Relaxed structures: Sb2SeTe2

One point defect at a time was put into Sb2SeTe2: Se vacancy (site 2 of 3); Sb vacancy (site 6 of 6). The perfect cell has 30 atoms. Its lattice was held, and the atoms relaxed.

Sb2SeTe2 (P1), relaxed in PBE+D3(BJ) (VASP):
30
Lattice="0 -8.3846 0 9.8909 -2.0962 0.0784 1.2906 2.0962 10.8027" pbc="T T T"
Te 9.838 -6.287 0.134
Te 9.838 -2.094 0.134
Se 3.653 -6.294 0.803
Se 3.653 -2.101 0.803
Sb 8.033 -8.383 1.589
Sb 8.033 -4.191 1.589
Sb 2.331 -8.386 2.163
Sb 2.331 -4.193 2.163
Se 6.688 -6.284 2.931
Se 6.688 -2.092 2.931
Te 0.502 -6.29 3.555
Te 0.502 -2.098 3.555
Se 4.086 -4.194 4.335
Se 4.086 -0.002 4.335
Sb 8.518 -6.287 5.038
Sb 8.518 -2.095 5.038
Sb 2.726 -6.29 5.684
Sb 2.726 -2.098 5.684
Te 6.931 -8.382 6.433
Te 6.931 -4.189 6.433
Te 0.925 -4.193 7.176
Te 0.925 -0.001 7.176
Te 4.664 -6.29 7.999
Te 4.664 -2.098 7.999
Sb 8.924 -4.191 8.726
Sb 8.924 0.001 8.726
Sb 3.108 -4.192 9.445
Sb 3.108 0 9.445
Te 7.342 -6.287 10.158
Te 7.342 -2.095 10.158

A neutral Se vacancy (site 2 of 3) in Sb2SeTe2 (P1), 30-atom cell, relaxed in PBE+D3(BJ) (VASP):
29
Lattice="0 -8.3846 0 9.8909 -2.0962 0.0784 1.2906 2.0962 10.8027" pbc="T T T"
Te 9.829 -6.295 0.112
Te 9.839 -2.106 0.114
Se 3.618 -2.081 0.811
Sb 8.014 -8.364 1.579
Sb 7.98 -4.239 1.579
Sb 2.342 -8.313 2.065
Sb 2.301 -4.213 2.127
Se 6.704 -6.29 2.895
Se 6.675 -2.114 2.907
Te 0.513 -6.287 3.54
Te 0.598 -2.087 3.489
Se 4.057 -4.192 4.302
Se 4.054 0.003 4.298
Sb 8.49 -2.099 5.024
Sb 8.651 -6.273 5.114
Sb 2.754 -6.287 5.654
Sb 2.715 -2.097 5.723
Te 6.946 -8.367 6.428
Te 6.948 -4.204 6.419
Te 0.919 -4.206 7.21
Te 0.912 0.013 7.161
Te 4.655 -6.246 8.027
Te 4.645 -2.151 8.036
Sb 8.929 -4.185 8.715
Sb 8.863 -0.002 8.739
Sb 3.116 0.001 9.433
Sb 3.193 -4.23 9.685
Te 7.322 -6.238 10.166
Te 7.3 -2.14 10.18

A neutral Sb vacancy (site 6 of 6) in Sb2SeTe2 (P1), 30-atom cell, relaxed in PBE+D3(BJ) (VASP):
29
Lattice="0 -8.3846 0 9.8909 -2.0962 0.0784 1.2906 2.0962 10.8027" pbc="T T T"
Te 9.807 -6.286 0.141
Te 9.831 -2.1 0.153
Se 3.647 -6.218 0.802
Se 3.605 -2.112 0.837
Sb 8.003 -8.395 1.615
Sb 7.963 -4.201 1.585
Sb 2.411 -4.181 2.089
Se 6.651 -2.088 2.934
Se 6.724 -6.319 2.953
Te 0.507 -6.404 3.476
Te 0.442 -2.036 3.49
Se 4.089 -4.176 4.269
Se 3.998 0.023 4.39
Sb 8.732 -6.324 4.987
Sb 8.517 -2.093 5.056
Sb 2.711 -6.369 5.645
Sb 2.755 -1.995 5.612
Te 6.942 -8.348 6.437
Te 6.942 -4.269 6.382
Te 0.871 -4.177 7.212
Te 0.886 0 7.172
Te 4.689 -2.099 7.967
Te 4.702 -6.286 8.052
Sb 8.965 -8.361 8.736
Sb 8.876 -4.207 8.684
Sb 3.198 -4.187 9.585
Sb 3.191 0 9.596
Te 7.271 -2.083 10.123
Te 7.287 -6.286 10.191
